Relaxed structures: Ba2HfS4

Biaxial strain was applied to Ba2HfS4 in the (100) plane. Positive strain is tensile. Indices refer to the conventional cell of the ordered crystal (I4/mmm). The atoms and the rest of the lattice relaxed, so that the only stress is the imposed one.

Ba2HfS4 (I4/mmm), -1.5% biaxial strain in the (100) plane, relaxed in PBE (ABINIT) (doubtful):
{"group": "Immm", "cell": {"a": 4.89, "b": 4.999, "c": 15.546}, "sites": [["Ba", "4i", 0, 0, 0.3584], ["Hf", "2a", 0, 0, 0], ["S", "2b", 0, 0.5, 0.5], ["S", "2d", 0, 0.5, 0], ["S", "4i", 0, 0, 0.1638]]}

Ba2HfS4 (I4/mmm), -0.75% biaxial strain in the (100) plane, relaxed in PBE (ABINIT) (doubtful):
{"group": "Immm", "cell": {"a": 4.927, "b": 4.981, "c": 15.664}, "sites": [["Ba", "4i", 0, 0, 0.3581], ["Hf", "2a", 0, 0, 0], ["S", "2b", 0, 0.5, 0.5], ["S", "2d", 0, 0.5, 0], ["S", "4i", 0, 0, 0.1632]]}

Ba2HfS4 (I4/mmm), +0.75% biaxial strain in the (100) plane, relaxed in PBE (ABINIT) (doubtful):
{"group": "Immm", "cell": {"a": 4.948, "b": 5.001, "c": 15.901}, "sites": [["Ba", "4i", 0, 0, 0.3579], ["Hf", "2a", 0, 0, 0], ["S", "2b", 0, 0.5, 0.5], ["S", "2d", 0, 0.5, 0], ["S", "4i", 0, 0, 0.162]]}

Ba2HfS4 (I4/mmm), +1.5% biaxial strain in the (100) plane, relaxed in PBE (ABINIT) (doubtful):
{"group": "Immm", "cell": {"a": 4.933, "b": 5.039, "c": 16.019}, "sites": [["Ba", "4i", 0, 0, 0.3578], ["Hf", "2a", 0, 0, 0], ["S", "2b", 0, 0.5, 0.5], ["S", "2d", 0, 0.5, 0], ["S", "4i", 0, 0, 0.1614]]}

Ba2HfS4 (I4/mmm), +1.5% biaxial strain in the (100) plane, other dimensions held, relaxed in PBE (ABINIT) (doubtful):
{"group": "Immm", "cell": {"a": 4.964, "b": 5.039, "c": 16.019}, "sites": [["Ba", "4i", 0, 0, 0.358], ["Hf", "2a", 0, 0, 0], ["S", "2b", 0, 0.5, 0.5], ["S", "2d", 0, 0.5, 0], ["S", "4i", 0, 0, 0.1613]]}
